Crystal record: KMgSbBr5Cl (P1)

KMgSbBr5Cl was built from KMgSbCl6 (P312) by replacing 83.3% of the Cl by Br in an ordered pattern.

HSE06: hybrid DFT (our DFT code), gave the structure
r2SCAN: meta-GGA DFT (our DFT code), relaxed for itself
PET-OMat-S: machine-learned potential, relaxed for itself

Computing times, on virtual CPUs of a shared AMD EPYC server
Method | k-points | One run
HSE06 (our DFT code) | 3×3×3 | 2.8 min on 1 CPU
r2SCAN (our DFT code) | 4×4×4 | 2.5 min on 1 CPU
OFR2 (VASP) | 4×4×4 | not given
PET-OMat-S | n/a | under 1 s on 1 CPU
One run is the wall time to compute the 9-atom cell from scratch, at fixed geometry with those k-points, plus any analysis of its bands, orbitals and charges, which differs between methods. Semilocal runs correct the energies, forces and stresses of HSE06 (our DFT code) for a coarse k-mesh, and a single run's time leaves them out.

Spin-orbit coupling is left out of the properties listed below, though the crystal holds Sb. The formation energy's elemental references include the Br2 molecule.

The crystal is triclinic, P1 (No. 1), with a = 7.018 Å, b = 7.041 Å, c = 7.275 Å, α = 90.9°, β = 91.6°, γ = 119.4°. Its sites are Mg (0.660, 0.332, 0.491); Br (0.647, 0.632, 0.718), (0.993, 0.364, 0.710), (0.377, 0.016, 0.710), (0.625, 0.002, 0.278), (0.972, 0.613, 0.277); Cl (0.373, 0.355, 0.302); K (0.021, 0.021, 0.014); Sb (0.332, 0.665, 0.500). K has 5 Br at 3.35 to 3.39 and 1 Cl at 3.15 Å; Mg has 5 Br at 2.68 to 2.72 and 1 Cl at 2.48 Å; Sb has 5 Br at 2.77 to 2.83 and 1 Cl at 2.72 Å.

Property | HSE06 | r2SCAN | PET-OMat-S
Band gap (eV) | 3.83 | 3.35 | n/a
Formation energy (eV/atom) | −1.356 | −1.476 | −1.378
Volume per atom (Å³) | 34.78 | 33.91 | 35.53
Bulk modulus (GPa) | 13 | 15 | 13
Shear modulus (GPa) | 6 | 6 | 5
Debye temperature from elasticity (K) | 133 | 140 | 131

In HSE06 the gap is nearly direct.

At 0 K, PBEsol in our DFT code finds no imaginary vibration at the zone centre.